Relaxed structures: BPO4

In BPO4, a fraction x of the O atoms was replaced by S. Every composition used one cell of 6 atoms with 4 of these sites, and the atoms and the lattice relaxed.

BPO4 (I-4), relaxed in LDA (CP2K):
{"group": "I-4", "cell": {"a": 4.28, "c": 6.644}, "sites": [["B", "2d", 0, 0.5, 0.75], ["O", "8g", 0.1477, 0.7401, 0.8732], ["P", "2a", 0, 0, 0]]}

BPS2O2 (C2), unstable to distortion according to a learned potential, relaxed in LDA (CP2K):
{"group": "C2", "cell": {"a": 6.778, "b": 7.589, "c": 4.345, "beta": 129.62}, "sites": [["B", "2b", 0, 0.7676, 0.5], ["O", "4c", 0.1223, 0.8719, 0.8634], ["P", "2a", 0, 0.9908, 0], ["S", "4c", 0.2342, 0.624, 0.4966]]}

BPS4 (I-4), relaxed in LDA (CP2K):
{"group": "I-4", "cell": {"a": 5.153, "c": 8.033}, "sites": [["B", "2d", 0, 0.5, 0.75], ["P", "2a", 0, 0, 0], ["S", "8g", 0.2192, 0.7339, 0.8701]]}
